Computed properties of CaYGaSi (Amm2)

CaYGaSi was built from CaLaGaSi (Amm2) by replacing La by Y.

How was it computed?
r2SCAN: meta-GGA DFT (our DFT code), gave the structure
PBEsol: plane-wave DFT (our DFT code), relaxed for itself

Computing times, on virtual CPUs of a shared AMD EPYC server
Method | k-points | One run
r2SCAN (our DFT code) | 9×9×9 | 50 s on 1 CPU
PBEsol (our DFT code) | 9×9×9 | 44 s on 1 CPU
SCAN (GPAW) | 9×9×9 | not given
mBEEF (VASP) | 9×9×9 | not given
HSE06 (our DFT code) | 7×7×7 | 82 s on 2 CPUs
HSE03 (our DFT code) | 7×7×7 | 73 s on 2 CPUs
One run is the wall time to compute the 4-atom cell from scratch, at fixed geometry with those k-points, plus any analysis of its bands, orbitals and charges, which differs between methods.

The plasma energy is the unscreened one, from the bands' slopes on the Fermi surface, which was sampled on a fine grid of its own, and not on the k-mesh. It is not the plasmon's energy, which is shifted by transitions between bands. Among metals that have been measured, Drude fits to optical data mostly come within 10% of such values for simple and noble metals. They are up to about 40% lower for transition metals and their compounds, and lower still for strongly correlated ones. The mean over directions is a root mean square. The resistivity is only the part that phonons cause in a perfect, ordered crystal, by the Boltzmann equation with harmonic phonons and no thermal expansion. In tests, half of 74 compounds measured 1.1 to 2 times r2SCAN's value, or 1.2 to 2.1 times PBEsol's, in part from their defects. A quarter measured more, carbides often several times as much, and a few about a third less than was computed. The mean over directions is the inverse of the mean conductivity, and is near a polycrystal's value.

Where are the atoms?
Orthorhombic, Amm2 (No. 38), with a = 3.995 Å, b = 4.397 Å, c = 10.781 Å
Si 2a (0, 0, 0.2872)
Ca 2a (0, 0, 0.0021)
Ga 2b (1/2, 0, 0.4319)
Y 2b (1/2, 0, 0.7249)

What does the calculation predict?
Property | Method and value
Formation energy (eV/atom) | r2SCAN gives −0.706, PBEsol gives −0.660
Volume per atom (Å³) | r2SCAN gives 23.67, PBEsol gives 22.94
Resistivity from phonons at 300 K (mean over directions), in μΩ cm | r2SCAN gives 69.2, PBEsol gives 61.7
Drude plasma energy (mean over directions), in eV | r2SCAN gives 2.49, PBEsol gives 2.76

It has no band gap in r2SCAN. It has none in HSE06 or HSE03 either.

What is known of its stability?
At 0 K, r2SCAN finds no imaginary vibration in a supercell of 108 atoms.